Relaxed structures: MnSb2S4

In MnSb2S4, one S atom in 16 (site 4 of 4) was replaced by P or Se. All runs used one cell of 28 atoms, in which the atoms and the lattice relaxed.

P substituting for S (site 4 of 4) in MnSb2S4 (P-1), 1 in 16, spin-polarized, not the ground state, relaxed in r2SCAN+rVV10:
28
Lattice="-6.2177 1.9345 0.0469 -0.033 7.6332 0.1486 -0.0744 -2.169 -13.7452" pbc="T T T"
S -4.641 0.803 -13.144
S -4.666 4.634 -13.062
Sb -2.669 2.698 -11.912
Sb -2.691 6.519 -11.835
S -1.033 0.793 -11.325
S -1.054 4.588 -11.247
S -4.051 2.715 -9.008
S -4.101 6.548 -8.962
Sb -5.797 0.821 -8.575
Sb -5.776 4.638 -8.545
S -1.455 0.738 -7.34
S -1.513 4.515 -7.286
Mn -3.193 2.615 -6.759
Mn -3.188 6.477 -6.67
P -4.854 0.769 -6.227
S -4.889 4.57 -6.236
Sb -0.37 0.493 -5.09
Sb -0.589 4.417 -4.972
S -2.358 2.632 -4.559
S -2.197 6.359 -4.417
S -5.275 4.931 -2.287
S -5.301 8.751 -2.221
Sb -3.629 3.004 -1.739
Sb -3.644 6.819 -1.631
S -1.646 1.095 -0.555
S -1.669 4.919 -0.488
Mn -6.219 4.905 0.093
Mn -6.243 8.734 0.169

P substituting for S (site 4 of 4) in MnSb2S4 (P-1), 1 in 16, spin-polarized, not the ground state, relaxed in rVV10:
28
Lattice="-6.3017 1.9751 0.059 -0.0361 7.7859 0.1555 -0.0515 -2.2288 -13.5308" pbc="T T T"
Mn -6.355 2.795 -13.407
Mn -6.384 6.705 -13.326
S -4.716 0.817 -12.852
S -4.735 4.731 -12.778
Sb -2.712 2.763 -11.689
Sb -2.741 6.659 -11.607
S -1.024 0.822 -11.121
S -1.05 4.682 -11.035
S -4.095 2.753 -8.886
S -4.141 6.649 -8.834
Sb -5.867 0.825 -8.492
Sb -5.896 4.715 -8.436
S -1.483 0.717 -7.274
S -1.549 4.561 -7.204
Mn -3.215 2.621 -6.65
Mn -3.231 6.584 -6.558
P -4.854 0.776 -6.118
S -4.927 4.652 -6.093
Sb -0.339 0.453 -4.972
Sb -0.555 4.448 -4.853
S -2.374 2.649 -4.452
S -2.232 6.459 -4.329
S -5.353 5.057 -2.235
S -5.38 8.954 -2.165
Sb -3.651 3.07 -1.715
Sb -3.659 6.961 -1.612
S -1.64 1.153 -0.599
S -1.665 5.056 -0.531

Se substituting for S (site 4 of 4) in MnSb2S4 (P-1), 1 in 16, spin-polarized, not the ground state, relaxed in r2SCAN+rVV10:
28
Lattice="-6.337 1.9048 -0.0133 0.0019 7.6255 0.0046 -0.1372 -1.9147 -13.7103" pbc="T T T"
S -4.741 1.889 -13.199
S -4.738 5.7 -13.196
Sb -2.783 -0.019 -11.933
Sb -2.785 3.79 -11.932
S -1.106 1.886 -11.413
S -1.104 5.699 -11.409
S -4.209 1.907 -9.24
S -4.213 5.728 -9.238
Sb -5.836 3.814 -8.599
Sb -5.848 7.633 -8.611
S -1.564 0.01 -7.434
S -1.527 3.814 -7.433
Mn -3.191 1.961 -6.886
Mn -3.184 5.675 -6.886
S -4.897 3.818 -6.3
Se -4.9 7.629 -6.164
Sb -0.657 0.02 -5.108
Sb -0.627 3.798 -5.09
S -2.318 1.923 -4.486
S -2.24 5.709 -4.478
S -5.383 1.896 -2.317
S -5.38 5.714 -2.318
Sb -3.702 3.801 -1.802
Sb -3.7 7.62 -1.798
S -1.747 1.897 -0.536
S -1.745 5.71 -0.532
Mn -0.005 3.805 -0.003
Mn -0.004 7.615 0.001

Se substituting for S (site 4 of 4) in MnSb2S4 (P-1), 1 in 16, spin-polarized, not the ground state, relaxed in rVV10:
28
Lattice="-6.4065 1.9441 0.0051 0.0013 7.7805 0.0059 -0.1001 -1.9561 -13.451" pbc="T T T"
S -4.769 1.925 -12.895
S -4.768 5.811 -12.893
Sb -2.813 -0.027 -11.648
Sb -2.816 3.859 -11.648
S -1.073 1.919 -11.172
S -1.069 5.812 -11.168
S -4.247 1.949 -9.078
S -4.252 5.845 -9.079
Sb -5.939 7.789 -8.455
Sb -5.924 3.889 -8.444
S -1.592 0.011 -7.364
S -1.561 3.894 -7.367
Mn -3.194 5.78 -6.756
Mn -3.196 2.013 -6.749
S -4.898 3.897 -6.095
Se -4.886 7.786 -5.953
Sb -0.597 0.017 -4.988
Sb -0.563 3.879 -4.966
S -2.306 1.965 -4.365
S -2.234 5.825 -4.364
S -5.458 1.937 -2.272
S -5.456 5.827 -2.274
Sb -3.71 3.875 -1.807
Sb -3.712 7.775 -1.803
S -1.76 1.935 -0.559
S -1.755 5.826 -0.554
Mn -0.009 3.88 0.002
Mn -0.009 7.766 0.006
